Relaxed structures: Ni3Sn2S2

In Ni3Sn2S2, every S atom was replaced by O, P or Te. Each began in the structure of Ni3Sn2S2, and the atoms and the lattice relaxed within its symmetry.

Ni3Sn2O2 (R-3m), unstable to distortion according to a learned potential, relaxed in PBEsol:
{"group": "R-3m", "cell": {"a": 5.332, "c": 12.16}, "sites": [["Ni", "9e", 0, 0.5, 0], ["O", "6c", 0, 0, 0.2432], ["Sn", "3a", 0, 0, 0], ["Sn", "3b", 0, 0, 0.5]]}

Ni3Sn2O2 (R-3m), unstable to distortion according to a learned potential, relaxed in r2SCAN:
{"group": "R-3m", "cell": {"a": 5.378, "c": 12.196}, "sites": [["Ni", "9e", 0, 0.5, 0], ["O", "6c", 0, 0, 0.2453], ["Sn", "3a", 0, 0, 0], ["Sn", "3b", 0, 0, 0.5]]}

Ni3Sn2P2 (R-3m), relaxed in r2SCAN:
{"group": "R-3m", "cell": {"a": 5.286, "c": 13.444}, "sites": [["Ni", "9e", 0, 0.5, 0], ["P", "6c", 0, 0, 0.2146], ["Sn", "3a", 0, 0, 0], ["Sn", "3b", 0, 0, 0.5]]}

Ni3Sn2Te2 (R-3m), relaxed in r2SCAN:
{"group": "R-3m", "cell": {"a": 5.567, "c": 15.121}, "sites": [["Ni", "9e", 0, 0.5, 0], ["Sn", "3a", 0, 0, 0], ["Sn", "3b", 0, 0, 0.5], ["Te", "6c", 0, 0, 0.2109]]}
